Relaxed structures: ScPtGa

In ScPtGa, one Sc atom in 8 was replaced by Ti, Zr or Ta. All runs used one cell of 24 atoms, in which the atoms and the lattice relaxed.

ScPtGa (Pnma), relaxed in r2SCAN (doubtful: the k-mesh, or the interpolation on it, may be too coarse):
{"group": "Pnma", "cell": {"a": 6.385, "b": 4.325, "c": 7.51}, "sites": [["Ga", "4c", 0.1836, 0.25, 0.5783], ["Pt", "4c", 0.2324, 0.75, 0.4067], ["Sc", "4c", 0.0104, 0.25, 0.2055]]}

ScPtGa (Pnma), relaxed in PBEsol (doubtful: the k-mesh, or the interpolation on it, may be too coarse):
{"group": "Pnma", "cell": {"a": 6.276, "b": 4.317, "c": 7.496}, "sites": [["Ga", "4c", 0.1868, 0.75, 0.5784], ["Pt", "4c", 0.2343, 0.25, 0.4074], ["Sc", "4c", 0.0105, 0.75, 0.2077]]}

ScPtGa (Pnma), relaxed in HSE06:
{"group": "Pnma", "cell": {"a": 6.254, "b": 4.374, "c": 7.557}, "sites": [["Ga", "4c", 0.1971, 0.75, 0.5798], ["Pt", "4c", 0.2361, 0.25, 0.411], ["Sc", "4c", 0.0093, 0.75, 0.2165]]}

Ti substituting for Sc in ScPtGa (Pnma), 1 in 8, relaxed in r2SCAN:
24
Lattice="-6.2452 4.3358 0.0334 6.2452 4.3358 -0.0334 0.0402 -4.3358 -7.5213" pbc="T T T"
Ga 4.285 1.084 -6.951
Pt -4.412 1.084 -6.861
Ga -1.681 1.084 -6.906
Pt 1.621 1.084 -6.835
Sc 0.005 -1.209 -5.911
Sc 0.005 3.377 -5.911
Sc 3.094 -0.956 -5.385
Sc 3.094 3.124 -5.385
Pt -1.713 1.084 -4.391
Ga 0.939 1.084 -4.377
Pt 4.907 1.084 -4.431
Ga -4.639 1.084 -4.33
Ga 5.016 3.295 -3.18
Ga -1.229 3.208 -3.146
Pt 1.449 3.231 -3.104
Pt -4.796 3.273 -3.071
Sc 3.144 1.084 -2.219
Ti -3.035 1.084 -2.053
Sc 0.065 5.42 -1.705
Sc 0.063 1.084 -1.525
Pt -1.666 3.234 -0.673
Pt 4.579 3.269 -0.707
Ga -4.307 3.213 -0.599
Ga 1.938 3.291 -0.633

Ti substituting for Sc in ScPtGa (Pnma), 1 in 8, relaxed in PBEsol:
24
Lattice="-6.1498 4.3245 0.0372 6.1498 4.3245 -0.0372 0.0442 -4.3245 -7.5017" pbc="T T T"
Ga -1.6 1.081 -6.885
Ga 4.222 1.081 -6.933
Pt -4.319 1.081 -6.843
Pt 1.568 1.081 -6.821
Sc 0.014 -1.221 -5.886
Sc 0.014 3.383 -5.886
Sc 3.051 -0.945 -5.384
Sc 3.051 3.107 -5.384
Pt -1.699 1.081 -4.38
Ga 0.932 1.081 -4.365
Pt 4.841 1.081 -4.421
Ga -4.556 1.081 -4.317
Ga 4.921 3.289 -3.171
Ga -1.229 3.197 -3.134
Pt 1.44 3.222 -3.102
Pt -4.71 3.264 -3.065
Sc 3.094 1.081 -2.209
Ti -2.993 1.081 -2.033
Sc 0.068 5.406 -1.726
Sc 0.054 1.081 -1.523
Pt -1.631 3.228 -0.663
Pt 4.519 3.259 -0.7
Ga -4.261 3.203 -0.595
Ga 1.888 3.284 -0.632

Ti substituting for Sc in ScPtGa (Pnma), 1 in 8, relaxed in HSE06:
24
Lattice="-6.2072 4.3454 0.0492 6.2072 4.3454 -0.0492 0.0588 -4.3454 -7.5512" pbc="T T T"
Ga 4.297 1.086 -6.988
Pt -4.347 1.086 -6.873
Ga -1.608 1.086 -6.924
Pt 1.611 1.086 -6.879
Sc 0.023 -1.222 -5.907
Sc 0.023 3.395 -5.907
Sc 3.089 -0.95 -5.443
Sc 3.089 3.123 -5.443
Pt 4.886 1.086 -4.456
Pt -1.713 1.086 -4.4
Ga 0.951 1.086 -4.399
Ga -4.566 1.086 -4.336
Ga -1.252 3.213 -3.156
Ga 4.955 3.305 -3.205
Pt 1.461 3.245 -3.123
Pt -4.746 3.273 -3.073
Sc 3.126 1.086 -2.216
Ti -3.013 1.086 -2.022
Sc 0.061 5.432 -1.747
Sc 0.068 1.086 -1.549
Pt -1.642 3.237 -0.671
Pt 4.565 3.281 -0.72
Ga -4.307 3.224 -0.588
Ga 1.901 3.295 -0.638

Zr substituting for Sc in ScPtGa (Pnma), 1 in 8, relaxed in r2SCAN (doubtful: the k-mesh, or the interpolation on it, may be too coarse):
24
Lattice="-6.4015 4.3197 0.0013 6.4015 4.3197 -0.0013 0.0016 -4.3197 -7.5145" pbc="T T T"
Ga -2.029 1.08 -6.919
Ga 4.413 1.08 -6.915
Pt -4.702 1.08 -6.82
Pt 1.752 1.08 -6.827
Sc -0.059 -1.057 -5.966
Sc -0.059 3.216 -5.966
Sc -3.258 3.244 -5.301
Sc 3.144 3.236 -5.303
Pt 4.936 1.08 -4.458
Ga -5.216 1.08 -4.36
Pt -1.516 1.08 -4.441
Ga 1.165 1.08 -4.359
Ga -1.173 3.245 -3.164
Ga 5.228 3.234 -3.165
Pt -4.907 3.236 -3.064
Pt 1.494 3.244 -3.066
Zr -3.153 1.08 -2.194
Sc 3.264 1.08 -2.225
Sc 0.078 1.08 -1.562
Sc 0.036 5.4 -1.535
Pt -1.726 3.242 -0.694
Pt 4.675 3.237 -0.696
Ga 2.015 3.229 -0.588
Ga -4.386 3.251 -0.586

Zr substituting for Sc in ScPtGa (Pnma), 1 in 8, relaxed in PBEsol (doubtful: the k-mesh, or the interpolation on it, may be too coarse):
24
Lattice="-6.2845 4.3157 0.0011 6.2845 4.3157 -0.0011 0.0013 -4.3157 -7.5" pbc="T T T"
Ga -1.995 1.079 -6.903
Ga 4.382 1.079 -6.903
Pt -4.648 1.079 -6.81
Pt 1.724 1.079 -6.822
Sc -0.056 -1.045 -5.934
Sc -0.056 3.203 -5.934
Sc -3.196 3.243 -5.311
Sc 3.088 3.231 -5.313
Pt -1.494 1.079 -4.43
Ga 1.175 1.079 -4.354
Pt 4.834 1.079 -4.443
Ga -5.097 1.079 -4.348
Ga -1.177 3.243 -3.156
Ga 5.107 3.231 -3.158
Pt -4.806 3.234 -3.064
Pt 1.479 3.239 -3.065
Zr -3.095 1.079 -2.168
Sc 3.204 1.079 -2.206
Sc 0.074 1.079 -1.588
Sc 0.034 5.395 -1.542
Pt -1.683 3.243 -0.687
Pt 4.601 3.231 -0.688
Ga 1.952 3.222 -0.588
Ga -4.333 3.251 -0.587

Zr substituting for Sc in ScPtGa (Pnma), 1 in 8, relaxed in HSE06:
24
Lattice="-6.2587 4.3549 -0.0278 6.2587 4.3549 0.0278 -0.0327 -4.3549 -7.5849" pbc="T T T"
Ga -2.085 1.089 -6.983
Pt -4.763 1.089 -6.921
Pt 1.731 1.089 -6.935
Ga 4.533 1.089 -6.936
Sc -0.079 -1 -5.937
Sc -0.079 3.177 -5.937
Sc -3.188 3.346 -5.453
Sc 3.071 3.187 -5.425
Pt -1.593 1.089 -4.477
Ga -4.908 1.089 -4.424
Ga 1.148 1.089 -4.415
Pt 4.885 1.089 -4.431
Ga -1.257 3.255 -3.185
Ga 5.002 3.277 -3.157
Pt -4.784 3.274 -3.14
Pt 1.475 3.258 -3.112
Sc 3.174 1.089 -2.208
Zr -3.103 1.089 -2.093
Sc 0.07 1.089 -1.696
Sc -0.013 5.444 -1.605
Pt -1.685 3.273 -0.676
Ga 1.87 3.23 -0.599
Ga -4.388 3.303 -0.626
Pt 4.574 3.259 -0.648

Ta substituting for Sc in ScPtGa (Pnma), 1 in 8, relaxed in r2SCAN:
24
Lattice="-6.2654 4.3315 0.0237 6.2654 4.3315 -0.0237 0.0282 -4.3315 -7.5229" pbc="T T T"
Pt -4.475 1.083 -6.874
Ga -1.736 1.083 -6.903
Ga 4.339 1.083 -6.925
Pt 1.672 1.083 -6.837
Sc -0.001 -1.174 -5.914
Sc -0.001 3.34 -5.914
Sc 3.104 -0.965 -5.391
Sc 3.104 3.13 -5.391
Pt -1.713 1.083 -4.387
Ga 0.955 1.083 -4.388
Pt 4.928 1.083 -4.42
Ga -4.666 1.083 -4.346
Ga 5.032 3.285 -3.171
Ga -1.233 3.213 -3.147
Pt 1.451 3.225 -3.109
Pt -4.814 3.272 -3.085
Sc 3.148 1.083 -2.221
Ta -3.061 1.083 -2.03
Sc 0.032 5.414 -1.68
Sc 0.068 1.083 -1.551
Pt -1.693 3.237 -0.674
Pt 4.572 3.26 -0.697
Ga -4.337 3.222 -0.61
Ga 1.929 3.275 -0.633

Ta substituting for Sc in ScPtGa (Pnma), 1 in 8, relaxed in PBEsol:
24
Lattice="-6.1518 4.3257 0.0287 6.1518 4.3257 -0.0287 0.0338 -4.3257 -7.5101" pbc="T T T"
Pt -4.379 1.081 -6.857
Ga -1.662 1.081 -6.89
Ga 4.283 1.081 -6.911
Pt 1.621 1.081 -6.833
Sc 0.007 -1.181 -5.888
Sc 0.007 3.344 -5.888
Sc 3.054 -0.956 -5.402
Sc 3.054 3.119 -5.402
Pt -1.688 1.081 -4.381
Ga 0.956 1.081 -4.383
Pt 4.853 1.081 -4.413
Ga -4.57 1.081 -4.336
Ga 4.916 3.282 -3.166
Ga -1.236 3.207 -3.137
Pt 1.443 3.22 -3.111
Pt -4.708 3.269 -3.083
Sc 3.09 1.081 -2.21
Ta -3.006 1.081 -1.999
Sc 0.046 5.407 -1.706
Sc 0.052 1.081 -1.566
Pt -1.649 3.235 -0.663
Pt 4.503 3.254 -0.691
Ga -4.29 3.222 -0.604
Ga 1.862 3.267 -0.632

Ta substituting for Sc in ScPtGa (Pnma), 1 in 8, relaxed in HSE06:
24
Lattice="-6.2269 4.3428 0.026 6.2269 4.3428 -0.026 0.0307 -4.3428 -7.5545" pbc="T T T"
Ga 4.327 1.086 -6.954
Pt -4.432 1.086 -6.903
Ga -1.674 1.086 -6.93
Pt 1.638 1.086 -6.873
Sc 0.002 -1.187 -5.908
Sc 0.002 3.358 -5.908
Sc 3.086 -0.965 -5.446
Sc 3.086 3.137 -5.446
Ga -4.606 1.086 -4.365
Pt -1.714 1.086 -4.404
Ga 0.965 1.086 -4.403
Pt 4.897 1.086 -4.435
Ga -1.268 3.218 -3.16
Ga 4.959 3.296 -3.186
Pt 1.456 3.24 -3.125
Pt -4.771 3.274 -3.099
Sc 3.123 1.086 -2.202
Ta -3.032 1.086 -2.021
Sc 0.026 5.429 -1.722
Sc 0.075 1.086 -1.57
Pt -1.666 3.239 -0.673
Pt 4.561 3.275 -0.699
Ga -4.337 3.227 -0.611
Ga 1.89 3.287 -0.637
